Crystal record: Ge3N2P2 (Pm)

The starting structure is that of Si3N4 (P6_3/m), with half of the N replaced by P and Si replaced by Ge in one ordered arrangement.

Structure relaxed by PBE in the program VASP. Relaxed separately: the machine-learned potential SevenNet-0.

Computing times, on virtual CPUs of a shared server
Method | k-points | One run
PBE (VASP) | 5×10×4 | 3.5 min on 6 CPUs
r2SCAN (VASP) | 5×10×4 | 6.1 min on 6 CPUs
SevenNet-0 | n/a | under 1 s on 1 CPU
One run is the wall time to compute the 14-atom cell from scratch, at fixed geometry with those k-points, plus any analysis of its bands, orbitals and charges, which differs between methods.

The density of states is a broadened average over interpolated bands, and can be 20% or more from the value at the Fermi level itself. The formation energy's elemental references include orthorhombic P.

data_Ge3N2P2
_symmetry_space_group_name_H-M 'Pm'
_symmetry_Int_Tables_number 6
_cell_length_a 7.888
_cell_length_b 3.273
_cell_length_c 9.239
_cell_angle_alpha 90
_cell_angle_beta 104.96
_cell_angle_gamma 90
loop_
_atom_site_label
_atom_site_fract_x
_atom_site_fract_y
_atom_site_fract_z
N1 0.6779 0 0.3141
N2 0.3207 0 0.3577
N3 0.9878 0.5 0.3054
N4 0.6565 0.5 0.5972
P1 0.2299 0.5 0.6555
P2 0.3625 0.5 0.0312
P3 0.0496 0 0.6892
P4 0.8425 0 0.9735
Ge1 0.4404 0 0.2061
Ge2 0.0377 0.5 0.9278
Ge3 0.2239 0.5 0.4024
Ge4 0.7303 0 0.5264
Ge5 0.8718 0 0.2336
Ge6 0.5684 0.5 0.7799

At 0 K, SevenNet-0 finds almost no stiffness against one strain. In PBE it is unstable against its elements.

Formation energy (eV/atom): PBE gives 0.204, SevenNet-0 gives 0.102
Volume per atom (Å³): PBE gives 16.46, SevenNet-0 gives 16.58
Density of states within 0.4 eV of E_F (states/eV per atom): PBE gives 0.12

It has no band gap in PBE.